Relaxed structures: TiV4Mo

In TiV4Mo, every Ti atom was replaced by Cr, Hf or Ta. Each began in the structure of TiV4Mo, and the atoms and the lattice relaxed within its symmetry.

TiV4Mo (Cmmm), relaxed in TM (VASP):
{"group": "Cmmm", "cell": {"a": 4.294, "b": 12.994, "c": 3.058}, "sites": [["Mo", "2c", 0, 0.5, 0.5], ["Ti", "2a", 0, 0, 0], ["V", "4i", 0, 0.3345, 0], ["V", "4j", 0, 0.1795, 0.5]]}

TiV4Mo (Cmmm), relaxed in r2SCAN+rVV10 (our DFT code):
{"group": "Cmmm", "cell": {"a": 4.28, "b": 12.95, "c": 3.048}, "sites": [["Mo", "2c", 0, 0.5, 0.5], ["Ti", "2a", 0, 0, 0], ["V", "4i", 0, 0.3346, 0], ["V", "4j", 0, 0.1801, 0.5]]}

V4CrMo (Cmmm), relaxed in PBEsol (our DFT code):
{"group": "Cmmm", "cell": {"a": 4.28, "b": 12.307, "c": 2.961}, "sites": [["Cr", "2a", 0, 0, 0], ["Mo", "2c", 0, 0.5, 0.5], ["V", "4i", 0, 0.3315, 0], ["V", "4j", 0, 0.1648, 0.5]]}

V4CrMo (Cmmm), relaxed in r2SCAN+rVV10 (our DFT code):
{"group": "Cmmm", "cell": {"a": 4.315, "b": 12.311, "c": 2.978}, "sites": [["Cr", "2a", 0, 0, 0], ["Mo", "2c", 0, 0.5, 0.5], ["V", "4i", 0, 0.3315, 0], ["V", "4j", 0, 0.1643, 0.5]]}

V4CrMo (Cmmm), relaxed in HISS (our DFT code):
{"group": "Cmmm", "cell": {"a": 4.437, "b": 11.853, "c": 2.967}, "sites": [["Cr", "2a", 0, 0, 0], ["Mo", "2c", 0, 0.5, 0.5], ["V", "4i", 0, 0.3299, 0], ["V", "4j", 0, 0.1618, 0.5]]}

HfV4Mo (Cmmm), relaxed in PBEsol (our DFT code):
{"group": "Cmmm", "cell": {"a": 4.417, "b": 12.934, "c": 3.085}, "sites": [["Hf", "2a", 0, 0, 0], ["Mo", "2c", 0, 0.5, 0.5], ["V", "4i", 0, 0.3323, 0], ["V", "4j", 0, 0.1845, 0.5]]}

HfV4Mo (Cmmm), relaxed in r2SCAN+rVV10 (our DFT code):
{"group": "Cmmm", "cell": {"a": 4.431, "b": 13.016, "c": 3.106}, "sites": [["Hf", "2a", 0, 0, 0], ["Mo", "2c", 0, 0.5, 0.5], ["V", "4i", 0, 0.3331, 0], ["V", "4j", 0, 0.1852, 0.5]]}

HfV4Mo (Cmmm), relaxed in HISS (our DFT code):
{"group": "Cmmm", "cell": {"a": 4.449, "b": 12.948, "c": 3.099}, "sites": [["Hf", "2a", 0, 0, 0], ["Mo", "2c", 0, 0.5, 0.5], ["V", "4i", 0, 0.3331, 0], ["V", "4j", 0, 0.1904, 0.5]]}

TaV4Mo (Cmmm), relaxed in PBEsol (our DFT code):
{"group": "Cmmm", "cell": {"a": 4.365, "b": 12.763, "c": 3.057}, "sites": [["Mo", "2c", 0, 0.5, 0.5], ["Ta", "2a", 0, 0, 0], ["V", "4i", 0, 0.3311, 0], ["V", "4j", 0, 0.1782, 0.5]]}

TaV4Mo (Cmmm), relaxed in TM (VASP):
{"group": "Cmmm", "cell": {"a": 4.37, "b": 12.923, "c": 3.086}, "sites": [["Mo", "2c", 0, 0.5, 0.5], ["Ta", "2a", 0, 0, 0], ["V", "4i", 0, 0.3322, 0], ["V", "4j", 0, 0.1778, 0.5]]}

TaV4Mo (Cmmm), relaxed in r2SCAN+rVV10 (our DFT code):
{"group": "Cmmm", "cell": {"a": 4.375, "b": 12.85, "c": 3.074}, "sites": [["Mo", "2c", 0, 0.5, 0.5], ["Ta", "2a", 0, 0, 0], ["V", "4i", 0, 0.3318, 0], ["V", "4j", 0, 0.1789, 0.5]]}

TaV4Mo (Cmmm), relaxed in HSE06 (our DFT code):
{"group": "Cmmm", "cell": {"a": 4.387, "b": 12.793, "c": 3.067}, "sites": [["Mo", "2c", 0, 0.5, 0.5], ["Ta", "2a", 0, 0, 0], ["V", "4i", 0, 0.3318, 0], ["V", "4j", 0, 0.1817, 0.5]]}

TaV4Mo (Cmmm), relaxed in HISS (our DFT code):
{"group": "Cmmm", "cell": {"a": 4.452, "b": 12.41, "c": 3.093}, "sites": [["Mo", "2c", 0, 0.5, 0.5], ["Ta", "2a", 0, 0, 0], ["V", "4i", 0, 0.331, 0], ["V", "4j", 0, 0.1817, 0.5]]}

HfV4Mo (Cmmm), held on the lattice of TiV4Mo, relaxed in r2SCAN (our DFT code):
{"group": "Cmmm", "cell": {"a": 4.289, "b": 12.985, "c": 3.057}, "sites": [["Hf", "2a", 0, 0, 0], ["Mo", "2c", 0, 0.5, 0.5], ["V", "4i", 0, 0.3324, 0], ["V", "4j", 0, 0.1838, 0.5]]}

HfV4Mo (Cmmm), held on the lattice of TiV4Mo, relaxed in PBEsol (our DFT code):
{"group": "Cmmm", "cell": {"a": 4.262, "b": 12.866, "c": 3.028}, "sites": [["Hf", "2a", 0, 0, 0], ["Mo", "2c", 0, 0.5, 0.5], ["V", "4i", 0, 0.3316, 0], ["V", "4j", 0, 0.1828, 0.5]]}

HfV4Mo (Cmmm), held on the lattice of TiV4Mo, relaxed in r2SCAN+rVV10 (our DFT code):
{"group": "Cmmm", "cell": {"a": 4.28, "b": 12.95, "c": 3.048}, "sites": [["Hf", "2a", 0, 0, 0], ["Mo", "2c", 0, 0.5, 0.5], ["V", "4i", 0, 0.3324, 0], ["V", "4j", 0, 0.1835, 0.5]]}

HfV4Mo (Cmmm), held on the lattice of TiV4Mo, relaxed in HISS (our DFT code):
{"group": "Cmmm", "cell": {"a": 4.299, "b": 12.775, "c": 3.045}, "sites": [["Hf", "2a", 0, 0, 0], ["Mo", "2c", 0, 0.5, 0.5], ["V", "4i", 0, 0.3327, 0], ["V", "4j", 0, 0.1883, 0.5]]}
